Relaxed structures: SnS2

In SnS2, every S atom was replaced by O or Te. Each began in the structure of SnS2, and the atoms and the lattice relaxed within its symmetry.

SnS2 (Fd-3m), relaxed in r2SCAN (VASP):
{"group": "Fd-3m", "origin": 2, "cell": {"a": 10.43}, "sites": [["S", "32e", 0.003, 0.003, 0.247], ["Sn", "16c", 0, 0, 0]]}

SnS2 (Fd-3m), relaxed in LDA (GPAW):
{"group": "Fd-3m", "origin": 2, "cell": {"a": 10.231}, "sites": [["S", "32e", 0.0006, 0.0006, 0.2494], ["Sn", "16c", 0, 0, 0]]}

SnO2 (Fd-3m), relaxed in r2SCAN (VASP):
{"group": "Fd-3m", "origin": 2, "cell": {"a": 8.944}, "sites": [["O", "32e", 0.0164, 0.0164, 0.2336], ["Sn", "16c", 0, 0, 0]]}

SnTe2 (Fd-3m), relaxed in r2SCAN (VASP):
{"group": "Fd-3m", "origin": 2, "cell": {"a": 11.735}, "sites": [["Sn", "16c", 0, 0, 0], ["Te", "32e", 0.0029, 0.0029, 0.7471]]}
